Relaxed structures: CoNiGe2Si2

Films of CoNiGe2Si2 with (11-20) faces were cut to different thicknesses. Each has the bulk's composition, and bare surfaces. Indices refer to the conventional cell of the ordered crystal (R-3m). The in-plane lattice was held at the bulk's, and all atoms relaxed.

CoNiGe2Si2 (R-3m), relaxed in PBEsol (Quantum ESPRESSO):
{"group": "R-3m", "cell": {"a": 3.862, "c": 19.086}, "sites": [["Co", "3a", 0, 0, 0], ["Ge", "6c", 0, 0, 0.1216], ["Ni", "3b", 0, 0, 0.5], ["Si", "6c", 0, 0, 0.3707]]}

The (11-20) surface of CoNiGe2Si2 (R-3m), 3.9 Å film, relaxed in PBEsol (Quantum ESPRESSO):
12
Lattice="6.7397 0.0005 0 -2.2139 6.313 0 0 0 14.9325" pbc="T T F"
Ge 3.33 2.381 6.395
Ge 1.195 3.932 6.395
Ni 3.37 0 6.453
Co -1.107 3.156 6.604
Si 5.513 0.835 6.71
Si -0.987 5.478 6.71
Si 0.12 2.322 8.222
Si 4.406 3.992 8.222
Co 0 0 8.328
Ge 2.302 0.776 8.537
Ni 2.263 3.157 8.479
Ge 2.223 5.538 8.537

The (11-20) surface of CoNiGe2Si2 (R-3m), 5.8 Å film, relaxed in PBEsol (Quantum ESPRESSO):
18
Lattice="6.7397 0.0005 0 -2.2139 6.313 0 0 0 16.865" pbc="T T F"
Ge 3.404 2.414 6.35
Ge 1.121 3.9 6.35
Ni 3.37 0 6.524
Si 5.62 0.841 6.615
Co -1.107 3.156 6.603
Si -1.094 5.472 6.615
Co 0 0 8.432
Ge 2.224 0.828 8.432
Si -0.014 2.396 8.432
Ni 2.263 3.157 8.432
Si 4.54 3.918 8.432
Ge 2.302 5.486 8.432
Ni 3.37 0 10.341
Si 5.62 0.841 10.25
Co -1.107 3.156 10.262
Si -1.094 5.472 10.25
Ge 3.404 2.414 10.515
Ge 1.121 3.9 10.515

The (11-20) surface of CoNiGe2Si2 (R-3m), 7.7 Å film, relaxed in PBEsol (Quantum ESPRESSO):
24
Lattice="6.7397 0.0005 0 -2.2139 6.313 0 0 0 18.7975" pbc="T T F"
Ni 3.37 0 6.427
Ge 3.378 2.437 6.38
Ge 1.148 3.877 6.38
Si 5.716 0.787 6.544
Si -1.19 5.527 6.544
Co -1.107 3.156 6.559
Ge 2.207 0.781 8.358
Si -0.056 2.352 8.399
Si 4.581 3.962 8.399
Ge 2.319 5.532 8.358
Co 0 0 8.507
Ni 2.263 3.157 8.478
Ni 3.37 0 10.319
Co -1.107 3.156 10.29
Si 5.688 0.805 10.398
Ge 3.426 2.376 10.44
Ge 1.1 3.938 10.44
Si -1.163 5.508 10.398
Co 0 0 12.238
Si -0.083 2.37 12.254
Si 4.609 3.943 12.254
Ge 2.255 0.72 12.418
Ni 2.263 3.157 12.371
Ge 2.271 5.593 12.418
